Relaxed structures from a DFT study of K on Zr's site in ZrO2 (P21/c)

They can include metastable forms and reference structures, such as a clean host or a free molecule. Learned potentials proposed many of the starting structures, and made any amorphous part.

A periodic cell (KO48Zr23, charge -3), relaxed in r2SCAN:
72
Lattice="6.0144 -5.2253 -5.2696 6.0144 5.2253 -5.2696 3.4302 0 10.5104" pbc="T T T"
O 8.474 0.805 -7.055
Zr 10.299 -0.204 -6.827
Zr 7.328 2.405 -6.383
Zr 7.367 -2.833 -6.343
O 9.12 -1.735 -6.174
O 10.941 1.229 -5.339
O 11.443 -1.265 -5.154
O 6.265 -1.249 -5.169
O 8.077 -3.19 -4.46
O 8.056 1.815 -4.421
Zr 9.816 -2.375 -4.2
Zr 9.869 2.82 -4.169
Zr 6.919 0.215 -3.761
Zr 12.061 0.221 -3.743
O 8.719 -0.751 -3.499
O 5.329 1.271 -2.78
O 10.478 1.356 -2.731
O 5.159 -3.762 -2.61
O 5.891 -1.338 -2.549
O 10.967 -1.328 -2.522
O 5.653 3.706 -2.461
O 2.514 0.828 -1.798
O 7.642 0.838 -1.799
O 12.79 0.838 -1.816
Zr 4.267 -0.256 -1.557
Zr 14.568 -0.213 -1.561
O 7.688 -4.404 -1.504
Zr 9.395 -0.211 -1.537
Zr 6.483 -2.879 -1.12
Zr 6.453 2.369 -1.111
O 3.083 -1.782 -0.851
O 8.248 -1.769 -0.857
O 8.233 3.404 -0.868
O 4.891 1.25 -0.127
O 10.055 1.264 -0.12
O 5.416 -1.271 0.075
O 10.542 -1.26 0.107
O 7.21 1.755 0.841
O 12.367 1.774 0.826
O 7.178 -3.39 0.921
Zr 8.968 -2.4 1.089
Zr 8.96 2.826 1.069
K 0.903 0.116 1.488
Zr 6.03 0.198 1.533
Zr 11.211 0.222 1.517
O 12.946 -0.824 1.721
O 2.977 -0.848 1.843
O 7.828 -0.815 1.757
O 7.801 4.378 1.761
O 9.656 -3.903 2.445
O 4.492 1.37 2.515
O 9.613 1.363 2.496
O 10.103 -1.358 2.724
O 10.142 3.88 2.661
O 5.172 -1.366 2.768
O 6.814 0.878 3.445
Zr 3.369 -0.223 3.728
Zr 8.538 -0.229 3.717
Zr 5.608 2.402 4.14
Zr 5.646 -2.832 4.154
O 7.359 -1.726 4.428
O 7.253 3.529 4.406
O 9.069 -3.853 4.965
O 9.191 1.221 5.123
O 9.547 3.786 5.144
O 4.079 1.277 5.151
O 4.519 -1.266 5.349
O 6.385 1.74 6.073
Zr 8.104 2.834 6.324
Zr 8.172 -2.448 6.35
Zr 5.209 0.202 6.765
O 6.952 -0.888 7.043

A periodic cell (KO48Zr23, charge -1), relaxed in r2SCAN:
72
Lattice="6.0144 -5.2253 -5.2696 6.0144 5.2253 -5.2696 3.4302 0 10.5104" pbc="T T T"
O 8.43 0.745 -7.032
Zr 10.223 -0.249 -6.784
Zr 7.315 2.393 -6.407
O 8.988 -1.914 -5.923
O 10.954 1.223 -5.391
O 6.321 -1.31 -5.171
O 11.376 -1.291 -5.115
O 8.048 1.822 -4.454
Zr 9.86 2.783 -4.234
Zr 4.74 -2.445 -4.145
Zr 9.863 -2.364 -4.06
Zr 6.902 0.232 -3.781
Zr 12.079 0.233 -3.784
O 8.704 -0.75 -3.524
O 7.998 -3.098 -2.967
O 5.312 1.298 -2.765
O 10.52 1.357 -2.772
O 5.157 -3.814 -2.622
O 5.824 -1.283 -2.573
O 10.957 -1.33 -2.521
O 5.636 3.757 -2.442
O 7.96 -4.132 -1.89
O 7.673 0.936 -1.871
O 12.874 0.918 -1.92
O 2.444 0.833 -1.756
Zr 4.217 -0.224 -1.555
Zr 9.383 -0.171 -1.556
Zr 14.571 -0.239 -1.586
Zr 6.463 -2.792 -1.23
Zr 6.437 2.381 -1.127
O 3.074 -1.805 -0.893
O 8.173 3.582 -0.87
O 8.162 -1.616 -0.813
O 10.072 1.285 -0.157
O 4.863 1.259 -0.105
O 5.423 -1.295 0.035
O 10.513 -1.263 0.084
O 7.28 -3.565 0.658
O 7.255 1.705 0.756
O 12.424 1.69 0.795
Zr 8.937 -2.395 1.003
Zr 8.961 2.831 1.04
K 0.956 0.077 1.393
Zr 6.061 0.19 1.48
Zr 11.198 0.212 1.495
O 7.773 -0.908 1.798
O 3.061 -0.82 1.775
O 7.751 4.289 1.811
O 12.847 -0.944 1.855
O 9.627 -3.896 2.381
O 4.571 1.348 2.507
O 9.617 1.351 2.458
O 10.125 3.88 2.639
O 10.066 -1.354 2.664
O 5.202 -1.358 2.791
O 6.864 0.924 3.402
Zr 3.552 -0.301 3.675
Zr 8.514 -0.223 3.715
Zr 10.662 -2.785 3.976
Zr 5.69 -2.86 4.148
Zr 5.641 2.402 4.154
O 7.373 -1.716 4.471
O 7.2 3.629 4.487
O 9.183 -3.84 4.95
O 4.102 1.242 5.101
O 9.176 1.194 5.13
O 9.524 3.753 5.123
O 4.556 -1.306 5.341
O 6.395 1.714 6.059
Zr 8.091 2.839 6.34
Zr 5.204 0.188 6.745
O 6.924 -0.895 7.047

A periodic cell (KO48Zr23, charge +1), relaxed in r2SCAN:
72
Lattice="6.0144 -5.2253 -5.2696 6.0144 5.2253 -5.2696 3.4302 0 10.5104" pbc="T T T"
O 8.48 0.827 -7.025
Zr 10.29 -0.248 -6.905
O 9.055 -1.799 -5.956
O 11.008 1.146 -5.38
O 6.198 -1.175 -5.237
O 11.462 -1.278 -5.132
O 6.891 -3.459 -4.555
Zr 9.882 2.512 -4.463
O 8.014 1.825 -4.421
Zr 4.763 -2.413 -4.098
Zr 9.989 -2.269 -4.147
Zr 6.868 0.201 -3.781
Zr 12.153 0.243 -3.713
O 8.63 -0.918 -3.463
O 5.326 1.268 -2.771
O 10.584 1.428 -2.76
O 5.099 -3.786 -2.582
O 5.896 -1.321 -2.561
O 10.995 -1.257 -2.531
O 5.703 3.75 -2.509
O 7.698 0.916 -1.881
O 7.805 -4.237 -1.834
O 2.515 0.895 -1.752
O 12.937 0.948 -1.849
Zr 4.268 -0.236 -1.536
Zr 9.378 -0.194 -1.54
Zr 6.526 -2.867 -1.208
Zr 6.477 2.377 -1.157
O 8.177 3.558 -0.857
O 8.213 -1.681 -0.827
O 2.959 -1.663 -0.738
O 4.862 1.279 -0.114
O 10.065 1.293 -0.136
O 5.403 -1.331 0.05
O 10.513 -1.23 0.104
O 7.245 1.716 0.739
O 7.277 -3.512 0.752
O 12.437 1.68 0.793
Zr 8.934 -2.347 1.081
Zr 8.978 2.812 1.05
K 1.572 -0.409 1.419
Zr 11.194 0.225 1.523
Zr 6.032 0.271 1.459
O 7.697 -0.887 1.814
O 7.783 4.289 1.837
O 12.821 -0.974 1.855
O 3.812 -1.122 2.164
O 9.652 -3.873 2.467
O 4.435 1.432 2.506
O 9.596 1.352 2.473
O 10.042 -1.296 2.693
O 10.13 3.866 2.672
O 5.102 -1.133 2.903
O 6.799 0.986 3.351
Zr 8.457 -0.183 3.717
Zr 8.575 4.932 3.683
Zr 10.768 -2.718 3.999
Zr 3.353 -0.059 3.954
Zr 10.685 2.39 4.089
Zr 5.686 -2.882 4.225
Zr 5.622 2.447 4.165
O 7.259 -1.644 4.493
O 7.209 3.62 4.478
O 9.194 -3.811 5.034
O 9.157 1.28 5.107
O 4.089 1.346 5.21
O 9.532 3.834 5.157
O 4.508 -1.242 5.421
O 6.427 1.678 6.026
Zr 8.107 2.84 6.324
Zr 5.242 0.217 6.816
O 6.924 -0.94 7.143

A periodic cell (KO48Zr23, charge -2, atomic moments summing to 0.9 μB), relaxed in r2SCAN:
72
Lattice="6.0144 -5.2253 -5.2696 6.0144 5.2253 -5.2696 3.4302 0 10.5104" pbc="T T T"
O 8.481 0.819 -7.053
Zr 10.301 -0.223 -6.861
Zr 7.363 -2.833 -6.331
O 9.111 -1.726 -6.166
O 10.942 1.219 -5.361
O 6.236 -1.258 -5.173
O 11.445 -1.264 -5.163
O 8.085 -3.211 -4.461
O 8.036 1.851 -4.399
Zr 9.882 2.692 -4.271
Zr 9.803 -2.358 -4.202
Zr 6.895 0.203 -3.76
Zr 12.078 0.202 -3.74
O 8.707 -0.738 -3.506
O 5.321 1.264 -2.777
O 10.486 1.367 -2.739
O 5.202 -3.792 -2.631
O 5.895 -1.344 -2.557
O 10.969 -1.302 -2.523
O 5.672 3.709 -2.483
O 2.521 0.829 -1.786
O 7.638 0.843 -1.802
O 12.791 0.845 -1.815
Zr 4.271 -0.255 -1.558
O 7.713 -4.387 -1.545
Zr 9.383 -0.211 -1.54
Zr 14.574 -0.209 -1.548
Zr 6.5 -2.867 -1.14
Zr 6.457 2.376 -1.121
O 8.246 -1.764 -0.856
O 8.24 3.431 -0.882
O 3.054 -1.771 -0.831
O 4.894 1.253 -0.126
O 10.044 1.265 -0.12
O 5.417 -1.291 0.059
O 10.528 -1.258 0.114
O 7.21 1.763 0.83
O 12.363 1.751 0.812
O 7.178 -3.404 0.9
Zr 8.953 -2.392 1.107
Zr 8.96 2.825 1.07
K 1.03 0.039 1.478
Zr 6.009 0.239 1.51
Zr 11.197 0.209 1.53
O 12.927 -0.844 1.731
O 3.216 -0.801 1.841
O 7.775 -0.83 1.769
O 7.811 4.382 1.762
O 9.658 -3.898 2.467
O 4.487 1.405 2.537
O 9.594 1.356 2.494
O 10.081 -1.349 2.727
O 10.139 3.873 2.667
O 5.057 -1.315 2.759
O 6.792 0.885 3.431
Zr 8.507 -0.23 3.716
Zr 3.38 -0.156 3.84
Zr 5.608 2.423 4.145
Zr 10.729 2.4 4.111
Zr 5.636 -2.861 4.177
O 7.305 -1.717 4.42
O 7.25 3.537 4.408
O 9.082 -3.871 4.994
O 9.189 1.215 5.122
O 9.543 3.786 5.149
O 4.075 1.294 5.186
O 4.526 -1.256 5.369
O 6.396 1.724 6.062
Zr 8.104 2.831 6.32
Zr 8.174 -2.476 6.352
Zr 5.228 0.206 6.794
O 6.952 -0.911 7.062

A periodic cell (KO48Zr23, atomic moments summing to 0.9 μB), relaxed in r2SCAN:
72
Lattice="6.0144 -5.2253 -5.2696 6.0144 5.2253 -5.2696 3.4302 0 10.5104" pbc="T T T"
O 8.44 0.752 -7.033
Zr 10.223 -0.244 -6.796
Zr 7.31 2.388 -6.402
O 9.002 -1.904 -5.914
O 10.912 1.232 -5.348
O 6.327 -1.328 -5.144
O 11.418 -1.27 -5.136
O 8.039 1.791 -4.439
Zr 9.808 2.786 -4.184
Zr 4.734 -2.446 -4.135
Zr 9.984 -2.346 -4.129
Zr 6.885 0.215 -3.771
Zr 12.089 0.245 -3.76
O 8.69 -0.84 -3.486
O 7.989 -3.097 -3.079
O 5.319 1.291 -2.771
O 10.509 1.35 -2.747
O 5.208 -3.82 -2.587
O 5.807 -1.288 -2.54
O 10.979 -1.318 -2.528
O 5.644 3.76 -2.452
O 8.026 -3.941 -1.997
O 7.692 0.93 -1.879
O 12.905 0.959 -1.94
O 2.439 0.839 -1.743
Zr 14.577 -0.243 -1.578
Zr 4.191 -0.212 -1.545
Zr 9.385 -0.19 -1.539
Zr 6.472 2.385 -1.156
Zr 6.347 -2.752 -1.131
O 3.056 -1.792 -0.853
O 8.168 3.634 -0.871
O 8.123 -1.629 -0.812
O 4.888 1.273 -0.124
O 10.076 1.277 -0.146
O 5.386 -1.29 0.073
O 10.493 -1.276 0.087
O 7.304 -3.618 0.599
O 7.269 1.71 0.735
O 12.445 1.667 0.797
Zr 8.934 -2.407 1.002
Zr 8.965 2.838 1.051
K 0.922 0.061 1.391
Zr 6.089 0.204 1.481
Zr 11.193 0.208 1.506
O 7.76 -0.935 1.807
O 3.015 -0.81 1.814
O 7.743 4.273 1.835
O 12.839 -0.955 1.87
O 9.635 -3.897 2.382
O 4.582 1.36 2.48
O 9.613 1.353 2.468
O 10.13 3.88 2.648
O 10.061 -1.351 2.678
O 5.188 -1.36 2.794
O 6.875 0.936 3.387
Zr 3.596 -0.311 3.677
Zr 8.513 -0.227 3.725
Zr 10.665 -2.78 3.985
Zr 5.648 2.408 4.15
Zr 5.697 -2.867 4.164
O 7.363 -1.7 4.503
O 7.185 3.653 4.506
O 9.196 -3.843 4.967
O 4.084 1.245 5.073
O 9.174 1.179 5.135
O 9.516 3.739 5.129
O 4.559 -1.31 5.344
O 6.387 1.704 6.05
Zr 8.084 2.834 6.345
Zr 5.201 0.185 6.746
O 6.914 -0.902 7.07

A periodic cell (KO96Zr47, charge -3), relaxed in r2SCAN:
144
Lattice="-4.2916 10.4506 -5.2504 -4.2916 -10.4506 -5.2504 -6.8758 0 10.5295" pbc="T T T"
K -7.691 0.12 -9.008
O -8.962 -1.52 -7.683
O -6.939 -4.382 -7.06
Zr -10.323 -0.208 -6.784
O -6.907 0.847 -6.748
Zr -8.13 -2.858 -6.36
Zr -8.123 2.354 -6.349
O -6.37 -1.811 -6.099
O -6.368 3.48 -6.077
O -4.667 -9.069 -5.524
O -4.527 -3.948 -5.368
O -4.54 6.428 -5.368
O -9.698 1.24 -5.286
O -4.496 1.28 -5.341
O -9.194 -1.276 -5.105
O -7.37 -3.486 -4.403
O -7.379 6.967 -4.429
O -7.426 1.832 -4.311
Zr -5.629 -2.398 -4.17
Zr -5.634 2.819 -4.155
Zr -5.638 8.052 -4.168
Zr -5.572 -7.675 -4.144
Zr -10.768 -2.392 -4.14
Zr -8.521 -5.032 -3.721
Zr -3.377 -5 -3.734
Zr -8.549 0.222 -3.708
Zr -3.392 0.22 -3.734
Zr -8.536 5.437 -3.732
Zr -3.388 5.431 -3.742
O -6.802 -0.849 -3.47
O -6.794 4.377 -3.455
O -6.79 -6.113 -3.445
O -11.937 -0.863 -3.427
O -4.972 -3.88 -2.75
O -4.972 6.487 -2.766
O -10.102 -3.89 -2.735
O -10.128 1.344 -2.692
O -4.989 1.331 -2.743
O -5.163 -8.984 -2.579
O -4.419 -6.542 -2.528
O -9.629 -1.356 -2.496
O -4.499 -1.352 -2.528
O -4.485 3.848 -2.52
O -9.613 3.874 -2.511
O -7.784 -4.387 -1.793
O -2.639 -4.349 -1.799
O -12.946 0.839 -1.762
O -7.812 0.829 -1.759
O -2.671 0.859 -1.819
O -7.792 6.082 -1.792
Zr -6.034 -5.471 -1.54
Zr -11.211 -0.235 -1.489
Zr -6.056 -0.22 -1.528
Zr -6.049 4.998 -1.534
Zr -8.963 -2.849 -1.1
Zr -3.838 -2.832 -1.108
Zr -8.977 2.384 -1.076
Zr -3.811 2.388 -1.098
Zr -8.954 7.626 -1.086
O -7.223 -6.988 -0.816
O -12.373 -1.781 -0.818
O -7.223 -1.775 -0.841
O -2.213 -1.683 -0.822
O -7.23 3.456 -0.831
O -2.121 3.511 -0.822
O -7.247 8.71 -0.79
O -10.511 -3.993 -0.109
O -5.41 -3.973 -0.115
O -10.547 1.255 -0.079
O -5.404 1.262 -0.118
O -10.534 6.502 -0.092
O -5.401 6.48 -0.112
O -10.045 -6.508 0.133
O -4.914 -6.496 0.111
O -10.031 -1.284 0.113
O -4.936 -1.268 0.113
O -10.021 3.974 0.118
O -4.919 3.953 0.113
O -8.215 -8.693 0.847
O -8.22 -3.476 0.835
O -8.226 1.744 0.843
O -3.09 1.761 0.833
O -13.374 2.02 0.821
O -8.215 6.967 0.847
O -13.39 -3.459 0.858
Zr -6.472 -7.627 1.119
Zr -11.605 -2.406 1.133
Zr -6.485 -2.397 1.106
Zr -11.65 2.84 1.099
Zr -6.49 2.82 1.103
Zr -9.39 -5.02 1.546
Zr -4.248 0.217 1.521
Zr -9.426 0.195 1.566
Zr -9.399 5.442 1.554
O -7.634 -6.067 1.787
O -2.536 -0.851 1.786
O -7.633 -0.845 1.792
O -7.653 4.356 1.806
O -12.754 4.46 1.792
O -12.48 -0.855 1.866
O -10.969 -3.895 2.54
O -5.808 -3.878 2.513
O -5.828 1.348 2.51
O -10.963 6.591 2.54
O -10.95 1.369 2.56
O -5.334 -1.357 2.74
O -5.334 3.87 2.746
O -10.46 9.115 2.703
O -10.483 -6.572 2.761
O -10.278 -1.376 2.796
O -10.474 3.896 2.773
O -8.627 -4.354 3.458
O -3.55 0.819 3.478
O -8.619 0.874 3.468
O -8.644 6.063 3.476
Zr -6.884 -5.434 3.733
Zr -12.1 -0.216 3.748
Zr -6.899 -0.219 3.73
Zr -12.071 4.994 3.75
Zr -6.911 4.997 3.738
Zr -12.071 -5.453 3.756
Zr -9.817 -8.062 4.21
Zr -9.809 -2.831 4.175
Zr -9.827 2.391 4.175
Zr -4.665 2.384 4.155
Zr -9.854 7.635 4.172
O -8.031 -6.958 4.363
O -8.05 -1.753 4.449
O -8.074 3.467 4.446
O -6.236 1.266 5.136
O -11.074 9.001 5.188
O -10.93 -6.455 5.374
O -10.933 -1.264 5.386
O -5.743 -1.261 5.365
O -10.904 3.934 5.391
O -9.075 -3.447 6.11
O -9.056 1.737 6.098
Zr -7.327 -2.38 6.369
Zr -7.327 2.822 6.378
Zr -5.097 0.215 6.786
O -8.527 -0.863 7.068
O -8.513 4.352 7.07
O -6.661 1.326 7.733
Zr -7.773 -0.214 9

A periodic cell (KO96Zr47, charge -1), relaxed in r2SCAN:
144
Lattice="-4.2916 10.4506 -5.2504 -4.2916 -10.4506 -5.2504 -6.8758 0 10.5295" pbc="T T T"
K -7.614 0.103 -9.116
O -8.929 -1.476 -7.707
O -6.922 -4.323 -7.081
O -6.638 1.107 -7.104
Zr -10.329 -0.202 -6.789
Zr -8.144 -2.828 -6.371
Zr -8.12 2.457 -6.411
O -6.411 -1.653 -6.095
O -6.433 3.622 -5.98
O -4.563 -9.047 -5.532
O -4.537 -3.962 -5.369
O -4.544 6.423 -5.361
O -4.485 1.232 -5.349
O -9.686 1.269 -5.312
O -9.203 -1.261 -5.115
O -7.317 1.67 -4.526
O -7.351 -3.487 -4.449
O -7.372 6.925 -4.438
Zr -5.642 -2.38 -4.157
Zr -5.636 2.822 -4.161
Zr -5.655 8.059 -4.157
Zr -5.587 -7.662 -4.134
Zr -10.778 -2.374 -4.143
Zr -8.528 -5.014 -3.738
Zr -3.394 -4.984 -3.732
Zr -8.55 0.226 -3.727
Zr -3.395 0.214 -3.718
Zr -8.551 5.426 -3.704
Zr -3.405 5.433 -3.748
O -6.813 -6.12 -3.44
O -6.832 -0.887 -3.428
O -11.951 -0.844 -3.412
O -6.855 4.284 -3.387
O -4.983 6.498 -2.76
O -10.113 -3.885 -2.749
O -4.986 -3.85 -2.746
O -10.134 1.333 -2.689
O -4.977 1.337 -2.741
O -5.101 -8.987 -2.601
O -4.477 -6.473 -2.518
O -9.642 -1.345 -2.498
O -4.505 -1.329 -2.522
O -9.657 3.857 -2.465
O -4.481 3.866 -2.519
O -7.793 -4.356 -1.818
O -2.631 -4.304 -1.832
O -7.788 0.889 -1.814
O -2.632 0.9 -1.843
O -7.786 6.092 -1.797
O -13.008 0.843 -1.683
Zr -6.072 -5.442 -1.527
Zr -11.232 -0.222 -1.478
Zr -6.065 -0.221 -1.519
Zr -6.054 4.989 -1.523
Zr -8.969 -2.826 -1.111
Zr -3.848 -2.825 -1.101
Zr -8.984 2.371 -1.059
Zr -3.808 2.394 -1.104
Zr -8.965 7.607 -1.087
O -7.251 -6.951 -0.779
O -12.378 -1.789 -0.831
O -7.241 -1.756 -0.813
O -2.245 -1.646 -0.793
O -7.265 3.479 -0.79
O -2.107 3.53 -0.814
O -7.259 8.717 -0.786
O -12.461 3.335 -0.627
O -10.507 -3.985 -0.127
O -5.417 -3.972 -0.101
O -5.391 1.271 -0.12
O -10.541 6.46 -0.09
O -5.399 6.496 -0.118
O -10.593 1.26 -0.04
O -10.051 -6.498 0.121
O -4.911 -6.51 0.122
O -10.03 -1.288 0.112
O -4.944 -1.271 0.121
O -4.921 3.956 0.11
O -10.085 3.932 0.178
O -13.399 -3.453 0.848
O -8.21 -3.508 0.841
O -8.218 1.718 0.833
O -3.056 1.733 0.807
O -8.219 -8.709 0.852
O -8.224 6.976 0.851
Zr -6.478 -7.649 1.119
Zr -11.612 -2.441 1.098
Zr -6.476 -2.417 1.121
Zr -6.484 2.821 1.105
Zr -11.599 2.848 1.264
Zr -9.382 -5.019 1.527
Zr -9.383 0.176 1.546
Zr -4.247 0.214 1.519
Zr -9.388 5.454 1.558
O -7.628 -0.87 1.801
O -2.548 -0.868 1.812
O -12.406 -0.834 1.832
O -7.666 4.347 1.808
O -12.766 4.462 1.782
O -7.705 -6.173 1.901
O -13.457 2.139 2.367
O -10.947 -3.901 2.527
O -5.851 -3.929 2.542
O -5.825 1.336 2.503
O -10.96 6.59 2.54
O -10.879 1.341 2.575
O -10.527 -6.566 2.718
O -5.326 -1.38 2.742
O -5.334 3.87 2.736
O -10.265 -1.378 2.838
O -10.498 3.879 2.783
O -8.657 -4.444 3.502
O -3.532 0.849 3.462
O -8.602 0.854 3.474
O -8.651 6.051 3.474
Zr -11.91 -0.309 3.731
Zr -6.887 -0.23 3.73
Zr -6.902 5.006 3.721
Zr -6.946 -5.52 3.803
Zr -12.107 -5.425 3.751
Zr -12.09 5.028 3.763
Zr -9.948 -8.01 4.033
Zr -9.778 -2.873 4.19
Zr -9.807 2.369 4.193
Zr -4.671 2.385 4.152
Zr -9.857 7.629 4.164
O -8.032 -1.79 4.443
O -8.079 3.469 4.429
O -6.233 1.26 5.123
O -11.096 8.985 5.172
O -10.887 -6.501 5.383
O -10.9 -1.313 5.397
O -5.745 -1.271 5.37
O -10.914 3.91 5.391
O -9.071 -3.463 6.104
O -9.051 1.717 6.082
Zr -7.354 2.835 6.328
Zr -7.323 -2.392 6.369
Zr -5.106 0.201 6.776
O -8.536 -0.892 7.088
O -8.534 4.36 7.064
O -6.678 1.343 7.694
O -6.178 -1.329 7.953
Zr -7.787 -0.238 8.99

A periodic cell (KO96Zr47, charge +1), relaxed in r2SCAN:
144
Lattice="-4.2916 10.4506 -5.2504 -4.2916 -10.4506 -5.2504 -6.8758 0 10.5295" pbc="T T T"
O -8.893 -1.48 -7.733
O -6.937 -4.333 -7.086
O -6.828 0.972 -6.983
Zr -10.296 -0.204 -6.813
Zr -8.147 -2.837 -6.362
Zr -8.138 2.355 -6.358
O -6.416 -1.691 -6.072
O -6.408 3.522 -5.996
O -4.501 -9.053 -5.462
O -4.55 -3.905 -5.38
O -4.55 6.422 -5.382
O -9.683 1.245 -5.273
O -4.484 1.314 -5.261
O -9.191 -1.274 -5.123
O -7.347 -3.5 -4.434
O -7.348 1.718 -4.396
O -7.369 6.924 -4.445
Zr -10.756 -2.385 -4.153
Zr -5.656 8.061 -4.153
Zr -5.531 -7.645 -4.088
Zr -5.635 -2.401 -4.127
Zr -5.651 2.841 -4.109
Zr -8.499 -5.026 -3.738
Zr -3.407 -5.027 -3.733
Zr -8.542 0.2 -3.707
Zr -3.372 0.22 -3.675
Zr -8.548 5.432 -3.719
Zr -3.44 5.409 -3.73
O -6.777 -6.137 -3.424
O -11.973 -0.889 -3.379
O -6.796 -0.866 -3.434
O -6.832 4.338 -3.403
O -10.077 -3.898 -2.756
O -4.995 6.497 -2.762
O -4.959 -3.896 -2.749
O -10.123 1.323 -2.68
O -4.937 1.335 -2.694
O -5.171 -8.997 -2.563
O -4.422 -6.535 -2.507
O -9.632 -1.355 -2.508
O -4.493 -1.35 -2.484
O -9.634 3.859 -2.479
O -4.472 3.874 -2.512
O -2.604 -4.33 -1.853
O -7.756 -4.38 -1.819
O -7.791 0.843 -1.768
O -2.557 0.907 -1.816
O -7.8 6.089 -1.79
O -12.953 0.89 -1.736
Zr -6.043 -5.482 -1.512
Zr -11.21 -0.223 -1.51
Zr -6.026 -0.213 -1.505
Zr -6.055 5.01 -1.518
Zr -3.845 -2.855 -1.099
Zr -8.89 -2.831 -1.147
Zr -8.941 2.375 -1.101
Zr -3.776 2.401 -1.072
Zr -8.943 7.639 -1.103
O -7.246 -6.969 -0.769
O -7.207 -1.764 -0.832
O -2.229 -1.684 -0.804
O -7.228 3.456 -0.82
O -2.084 3.517 -0.819
O -7.253 8.728 -0.779
O -12.503 -1.658 -0.722
O -12.378 3.426 -0.673
O -10.468 -4.046 -0.181
O -5.415 -3.977 -0.104
O -10.594 1.267 -0.054
O -5.377 1.275 -0.097
O -10.528 6.492 -0.102
O -5.397 6.491 -0.117
O -10.046 -6.516 0.107
O -4.919 -6.512 0.136
O -10.051 -1.333 0.094
O -4.935 -1.273 0.133
O -4.901 3.954 0.108
O -10.021 3.979 0.157
O -14.545 1.77 0.723
O -8.215 -8.729 0.846
O -8.206 -3.511 0.809
Zr -11.598 -2.727 0.819
O -3.021 1.722 0.812
O -8.235 1.756 0.828
O -8.211 6.992 0.837
O -13.469 -3.397 0.87
Zr -6.463 -7.663 1.119
Zr -6.478 -2.407 1.114
Zr -6.452 2.809 1.09
Zr -11.466 2.924 1.18
Zr -9.329 -5.05 1.527
K -13.923 -0.412 1.465
Zr -9.396 0.244 1.5
Zr -4.23 0.219 1.529
Zr -9.346 5.498 1.561
O -7.701 -0.885 1.79
O -2.561 -0.903 1.821
O -7.651 4.348 1.795
O -7.686 -6.175 1.898
O -12.873 4.19 1.871
O -11.675 -1.148 2.205
O -5.844 -3.915 2.525
O -10.897 -3.827 2.492
O -5.848 1.325 2.504
O -10.978 6.56 2.516
O -11.016 1.4 2.566
O -10.509 -6.527 2.703
O -5.374 -1.367 2.737
O -5.317 3.842 2.719
O -10.447 3.923 2.764
O -10.38 -1.169 2.907
O -8.651 0.89 3.413
O -8.629 -4.402 3.47
O -3.54 0.826 3.464
O -8.59 6.13 3.48
Zr -12.113 -5.422 3.741
Zr -6.921 -0.212 3.709
Zr -6.879 4.945 3.669
Zr -6.885 -5.456 3.758
Zr -12.111 4.965 3.77
Zr -9.825 -7.959 4.017
Zr -12.136 -0.082 4.009
Zr -9.936 7.608 4.128
Zr -9.813 -2.912 4.218
Zr -9.806 2.398 4.19
Zr -4.658 2.359 4.153
O -8.156 -1.719 4.445
O -8.086 3.477 4.424
O -6.248 1.26 5.124
O -11.091 9.025 5.177
O -10.941 -6.38 5.31
O -5.793 -1.266 5.345
O -10.918 3.921 5.393
O -10.937 -1.263 5.47
O -9.027 -3.576 6.044
O -9.025 1.694 6.062
Zr -7.322 -2.415 6.324
Zr -7.341 2.832 6.337
Zr -5.109 0.206 6.769
O -8.524 4.388 7.037
O -8.56 -0.962 7.111
O -6.669 1.346 7.729
O -6.188 -1.366 7.925
Zr -7.792 -0.324 8.949
